Relaxed structures: HfZr4C2N3

One point defect at a time was put into HfZr4C2N3: N vacancy (site 3 of 3); Zr vacancy (site 3 of 4); Zr interstitial. The perfect cell has 30 atoms. Its lattice was held, and the atoms relaxed.

A neutral N vacancy (site 3 of 3) in HfZr4C2N3 (Cm), 30-atom cell, relaxed in PBE:
29
Lattice="-3.7844 -6.2734 0 -6.6211 3.1366 0 3.7938 1.1436 -6.9824" pbc="T T T"
Zr -2.825 -0.864 -6.265
Zr -3.778 2.296 -6.265
Zr -1.844 -3.978 -6.196
C -3.761 -2.853 -5.595
C -4.709 0.291 -5.589
C 0.965 0.299 -5.595
Zr -5.649 -1.726 -4.896
Zr 0.014 -1.684 -4.896
Zr -0.917 1.434 -4.892
N -0.942 -3.706 -4.173
N -1.888 -0.561 -4.168
N -2.828 2.561 -4.168
Zr -2.862 -2.564 -3.49
Zr -3.823 0.559 -3.547
Zr 1.873 0.555 -3.49
C -3.81 -4.57 -2.771
C -4.755 -1.435 -2.766
C -5.701 1.705 -2.766
Hf -5.65 -3.36 -2.136
Hf -6.613 -0.283 -2.113
Hf -0.89 -0.323 -2.136
N -7.536 -2.273 -1.396
N -1.861 -2.271 -1.396
Zr -2.834 -4.276 -0.701
Zr -3.811 -1.209 -0.668
Zr -4.789 2.038 -0.668
N -4.735 -3.13 -0.046
N -5.689 -0.004 -0.035
N -0.001 -0.008 -0.046

A neutral Zr vacancy (site 3 of 4) in HfZr4C2N3 (Cm), 30-atom cell, relaxed in PBE:
29
Lattice="-3.7844 -6.2734 0 -6.6211 3.1366 0 3.7938 1.1436 -6.9824" pbc="T T T"
N -0.982 -2.107 -6.975
N -1.983 1.213 -6.975
Zr -1.951 -4.049 -6.307
Zr -2.791 -0.841 -6.299
Zr -3.863 2.296 -6.307
C -3.77 -2.857 -5.608
C -4.721 0.298 -5.608
C 0.974 0.294 -5.497
Zr -5.671 -1.709 -4.919
Zr 0.001 -1.694 -4.921
Zr -0.935 1.413 -4.921
N -0.938 -3.711 -4.174
N -1.885 -0.568 -4.166
N -2.833 2.574 -4.174
Zr -8.51 -2.565 -3.458
Zr -2.844 -2.549 -3.456
Zr -3.779 0.552 -3.456
C -4.757 -1.434 -2.87
C -3.802 -4.559 -2.766
C -5.688 1.698 -2.766
Hf -5.606 -3.364 -2.071
Hf -6.531 -0.295 -2.071
Hf -0.978 -0.295 -2.08
N -7.526 -2.269 -1.393
N -1.77 -2.345 -1.432
N -2.771 0.976 -1.432
Zr -2.862 -4.203 -0.698
Zr -4.708 1.921 -0.698
N -0.018 -0.005 -0.035

A neutral Zr interstitial in HfZr4C2N3 (Cm), 30-atom cell, relaxed in PBE:
31
Lattice="-3.7844 -6.2734 0 -6.6211 3.1366 0 3.7938 1.1436 -6.9824" pbc="T T T"
N -6.609 -1.992 -6.955
Zr -1.902 -3.939 -6.225
Zr -3.762 2.232 -6.225
C 0.981 0.296 -5.632
C -3.887 -3.006 -5.49
C -4.901 0.357 -5.49
Zr -3.23 -0.974 -5.441
Zr -0.065 -1.651 -4.943
Zr -0.966 1.34 -4.943
Zr -5.803 -1.749 -4.807
N -1.009 -3.673 -4.194
N -2.871 2.504 -4.194
N -1.894 -0.571 -3.887
Zr 1.833 0.553 -3.514
Zr -2.914 -2.686 -3.364
Zr -3.912 0.628 -3.364
C -3.79 -4.633 -2.775
C -5.72 1.767 -2.775
C -4.849 -1.462 -2.616
Hf -5.648 -3.614 -2.309
Hf -6.704 -0.11 -2.309
Hf -0.892 -0.269 -2.054
N -7.588 -2.287 -1.619
N -1.809 -2.303 -1.371
N -2.78 0.919 -1.371
Zr -3.487 -1.051 -0.762
Zr -2.764 -4.32 -0.628
Zr -4.692 2.073 -0.628
Zr -5.963 -1.797 -0.376
N -4.52 -3.286 -0.132
N -5.583 0.241 -0.132
